Computed properties of Ba4SbI5 (Immm)

Ba4SbI5 was built from Ba4AsBr5 (Immm) by replacing Br by I, then replacing As by Sb.

Method
r2SCAN: meta-GGA DFT (VASP), gave the structure
HSE06: hybrid DFT (VASP), at the r2SCAN geometry
PBEsol: plane-wave DFT (VASP), relaxed for itself
PET-OMAD-S: machine-learned potential, relaxed for itself

Computing times, on virtual CPUs of a shared Intel Xeon server
Method | k-points | One run
r2SCAN (VASP) | 5×5×5 | 5.1 min on 6 CPUs
PBEsol (VASP) | 5×5×5 | 5.9 min on 4 CPUs
HSE06 (VASP) | 3×3×3 | 5.3 min on 16 CPUs
PET-OMAD-S | n/a | under 1 s on 1 CPU
One run is the wall time to compute the 10-atom cell from scratch, at fixed geometry with those k-points, plus any analysis of its bands, orbitals and charges, which differs between methods.

Spin-orbit coupling is left out of the properties listed below, though the crystal holds I and Sb. The formation energy's elemental references include the I2 molecule.

Structure
data_Ba4SbI5
_symmetry_space_group_name_H-M 'Immm'
_symmetry_Int_Tables_number 71
_cell_length_a 5.205
_cell_length_b 9.417
_cell_length_c 20.115
_cell_angle_alpha 90
_cell_angle_beta 90
_cell_angle_gamma 90
loop_
_atom_site_label
_atom_site_fract_x
_atom_site_fract_y
_atom_site_fract_z
Sb1 0 0 0.5
I1 0.5 0 0
I2 0 0.2451 0.1716
Ba1 0 0.2583 0
Ba2 0 0 0.3232

Properties
Property | r2SCAN | HSE06 | PBEsol | PET-OMAD-S
Band gap (eV) | 1.68 | 2.03 | 1.24 | n/a
Formation energy (eV/atom) | −2.028 | n/a | −1.793 | −1.735
Volume per atom (Å³) | 49.30 | n/a | 46.57 | 46.84
Bulk modulus (GPa) | n/a | n/a | n/a | 17
Harmonic-mean electron mass (m_e) | 0.465 | n/a | 0.421 | n/a

In r2SCAN the gap is direct; the valence edge is mainly Sb p; the conduction edge is mainly Ba d.

Stability
At 0 K, PET-OMAD-S finds no imaginary vibration in a supercell of 20 atoms.